Relaxed structures: RhPtAl2

Biaxial strain was applied to RhPtAl2 in the (001) plane. Positive strain is tensile. The atoms and the rest of the lattice relaxed, so that the only stress is the imposed one.

RhPtAl2 (P4/mmm), -0.75% biaxial strain in the (001) plane, relaxed in PBEsol (VASP):
{"group": "P4/mmm", "cell": {"a": 3.066, "c": 5.79}, "sites": [["Al", "2h", 0.5, 0.5, 0.2567], ["Pt", "1a", 0, 0, 0], ["Rh", "1b", 0, 0, 0.5]]}

RhPtAl2 (P4/mmm), -1.5% biaxial strain in the (001) plane, relaxed in PBEsol (VASP):
{"group": "P4/mmm", "cell": {"a": 3.043, "c": 5.843}, "sites": [["Al", "2h", 0.5, 0.5, 0.2569], ["Pt", "1a", 0, 0, 0], ["Rh", "1b", 0, 0, 0.5]]}

RhPtAl2 (P4/mmm), -2.25% biaxial strain in the (001) plane, relaxed in PBEsol (VASP):
{"group": "P4/mmm", "cell": {"a": 3.02, "c": 6.008}, "sites": [["Al", "2h", 0.5, 0.5, 0.2571], ["Pt", "1a", 0, 0, 0], ["Rh", "1b", 0, 0, 0.5]]}

RhPtAl2 (P4/mmm), -2.25% biaxial strain in the (001) plane, other dimensions held, relaxed in PBEsol (VASP):
{"group": "P4/mmm", "cell": {"a": 3.02, "c": 5.754}, "sites": [["Al", "2h", 0.5, 0.5, 0.2569], ["Pt", "1a", 0, 0, 0], ["Rh", "1b", 0, 0, 0.5]]}
